Ba4Pt4ZnCd3 (Imm2)

This crystal was modelled from BaPtZn (P63/mmc) by replacing 75% of the Zn by Cd in an ordered pattern.

How was it computed?
Structure relaxed by r2SCAN in a DFT program. Relaxed separately: PBEsol and the machine-learned potential PET-MAD-S 1.6.

Computing times, on virtual CPUs of a shared AMD EPYC server
Method | k-points | One run
r2SCAN | 10×10×10 | 6.4 min on 4 CPUs
PBEsol | 10×10×10 | 5.8 min on 2 CPUs
PET-MAD-S 1.6 | n/a | under 1 s on 1 CPU
One run is the wall time to compute the 12-atom cell from scratch, at fixed geometry with those k-points, plus any analysis of its bands, orbitals and charges, which differs between methods.

The density of states is a broadened average over interpolated bands, and can be 20% or more from the value at the Fermi level itself.

Where are the atoms?
The crystal is orthorhombic (Imm2). Its primitive cell in POSCAR format:
Ba4Pt4ZnCd3
1.0
2.3049 0 -3.9922
-7.0917 0 -4.0944
4.6983 8.9398 0.0511
Cd Zn Ba Pt
3 1 4 4
Direct
0.1289 0.2015 0.7422
0.6211 0.7094 0.7578
0.875 0.792 0.25
0.375 0.2981 0.25
0.9967 0.0101 0.0067
0.5001 0.4922 0.9998
0.7533 0.2534 0.4933
0.2499 0.7424 0.5002
0.375 0.9848 0.25
0.875 0.4475 0.25
0.6279 0.0313 0.7441
0.1221 0.5372 0.7559

What does the calculation predict?
Formation energy (eV/atom): r2SCAN gives −0.682, PBEsol gives −0.547, PET-MAD-S 1.6 gives −0.694
Volume per atom (Å³): r2SCAN gives 28.12, PBEsol gives 26.91, PET-MAD-S 1.6 gives 27.88
Bulk modulus (GPa): PET-MAD-S 1.6 gives 52
Density of states within 0.4 eV of E_F (states/eV per atom): r2SCAN gives 0.43, PBEsol gives 0.45

It has no band gap in r2SCAN.

What is known of its stability?
At 0 K, r2SCAN finds no imaginary vibration at the zone centre. Its r2SCAN energy of mixing from BaPtZn and BaPtCd in the P63/mmc structure is +5 meV/atom.